Relaxed structures: Ag3SeO3F3

In Ag3SeO3F3, every Se atom was replaced by S or Te. Each began in the structure of Ag3SeO3F3, and the atoms and the lattice relaxed within its symmetry.

Ag3SeO3F3 (R3), unstable to distortion according to a learned potential, relaxed in PBEsol (our DFT code):
{"group": "R3", "cell": {"a": 5.396, "c": 16.603}, "sites": [["Ag", "3a", 0, 0, 0.0364], ["Ag", "3a", 0, 0, 0.2173], ["Ag", "3a", 0, 0, 0.5332], ["F", "9b", 0.0066, 0.6814, 0.6265], ["O", "9b", 0.0225, 0.3053, 0.792], ["Se", "3a", 0, 0, 0.7486]]}

Ag3SeO3F3 (R3), unstable to distortion according to a learned potential, relaxed in r2SCAN+rVV10 (our DFT code):
{"group": "R3", "cell": {"a": 5.391, "c": 16.707}, "sites": [["Ag", "3a", 0, 0, 0.0351], ["Ag", "3a", 0, 0, 0.2174], ["Ag", "3a", 0, 0, 0.5344], ["F", "9b", 0.006, 0.6598, 0.2923], ["O", "9b", 0.0231, 0.3031, 0.7922], ["Se", "3a", 0, 0, 0.7504]]}

Ag3SeO3F3 (R3), unstable to distortion according to a learned potential, relaxed in AM05 (SIESTA):
{"group": "R3", "cell": {"a": 5.478, "c": 16.236}, "sites": [["Ag", "3a", 0, 0, 0.472], ["Ag", "3a", 0, 0, 0.7795], ["Ag", "3a", 0, 0, 0.9642], ["F", "9b", 0.0235, 0.6729, 0.0392], ["O", "9b", 0.0505, 0.3543, 0.8739], ["Se", "3a", 0, 0, 0.2543]]}

Ag3SO3F3 (R3), unstable to distortion according to a learned potential, relaxed in PBEsol (our DFT code) (doubtful: it relaxed to a cell whose proportions differ from the given one's by over 8%):
{"group": "R3", "cell": {"a": 5.957, "c": 16.028}, "sites": [["Ag", "3a", 0, 0, 0.3796], ["Ag", "3a", 0, 0, 0.7997], ["Ag", "3a", 0, 0, 0.9757], ["F", "9b", 0.0018, 0.6416, 0.3884], ["O", "9b", 0.119, 0.4036, 0.8849], ["S", "3a", 0, 0, 0.2343]]}

Ag3SO3F3 (R3), unstable to distortion according to a learned potential, relaxed in AM05 (SIESTA):
{"group": "R3", "cell": {"a": 5.973, "c": 15.68}, "sites": [["Ag", "3a", 0, 0, 0.3852], ["Ag", "3a", 0, 0, 0.7962], ["Ag", "3a", 0, 0, 0.9751], ["F", "9b", 0.0272, 0.6921, 0.7217], ["O", "9b", 0.1088, 0.4068, 0.8843], ["S", "3a", 0, 0, 0.2347]]}

Ag3TeO3F3 (R3), relaxed in PBEsol (our DFT code):
{"group": "R3", "cell": {"a": 5.888, "c": 14.184}, "sites": [["Ag", "3a", 0, 0, 0.0229], ["Ag", "3a", 0, 0, 0.2243], ["Ag", "3a", 0, 0, 0.4686], ["F", "9b", 0.0967, 0.696, 0.3112], ["O", "9b", 0.0301, 0.3966, 0.4664], ["Te", "3a", 0, 0, 0.7423]]}

Ag3TeO3F3 (R3), relaxed in r2SCAN+rVV10 (our DFT code):
{"group": "R3", "cell": {"a": 5.962, "c": 13.311}, "sites": [["Ag", "3a", 0, 0, 0.0103], ["Ag", "3a", 0, 0, 0.2308], ["Ag", "3a", 0, 0, 0.4627], ["F", "9b", 0.1023, 0.6908, 0.3092], ["O", "9b", 0.0329, 0.2962, 0.8047], ["Te", "3a", 0, 0, 0.7451]]}

Ag3TeO3F3 (R3), held on the lattice of Ag3SeO3F3, relaxed in r2SCAN (our DFT code):
{"group": "R3", "cell": {"a": 5.428, "c": 16.799}, "sites": [["Ag", "3a", 0, 0, 0.5018], ["Ag", "3a", 0, 0, 0.7819], ["Ag", "3a", 0, 0, 0.9903], ["F", "9b", 0.0361, 0.5839, 0.012], ["O", "9b", 0.0676, 0.3365, 0.8792], ["Te", "3a", 0, 0, 0.2616]]}

Ag3TeO3F3 (R3), held on the lattice of Ag3SeO3F3, relaxed in PBEsol (our DFT code):
{"group": "R3", "cell": {"a": 5.396, "c": 16.603}, "sites": [["Ag", "3a", 0, 0, 0.5018], ["Ag", "3a", 0, 0, 0.7824], ["Ag", "3a", 0, 0, 0.9876], ["F", "9b", 0.0299, 0.5853, 0.015], ["O", "9b", 0.0601, 0.3338, 0.8768], ["Te", "3a", 0, 0, 0.2618]]}

Ag3TeO3F3 (R3), held on the lattice of Ag3SeO3F3, relaxed in r2SCAN+rVV10 (our DFT code):
{"group": "R3", "cell": {"a": 5.392, "c": 16.705}, "sites": [["Ag", "3a", 0, 0, 0.4972], ["Ag", "3a", 0, 0, 0.7818], ["Ag", "3a", 0, 0, 0.9927], ["F", "9b", 0.0343, 0.5821, 0.0128], ["O", "9b", 0.0641, 0.3343, 0.8793], ["Te", "3a", 0, 0, 0.2614]]}
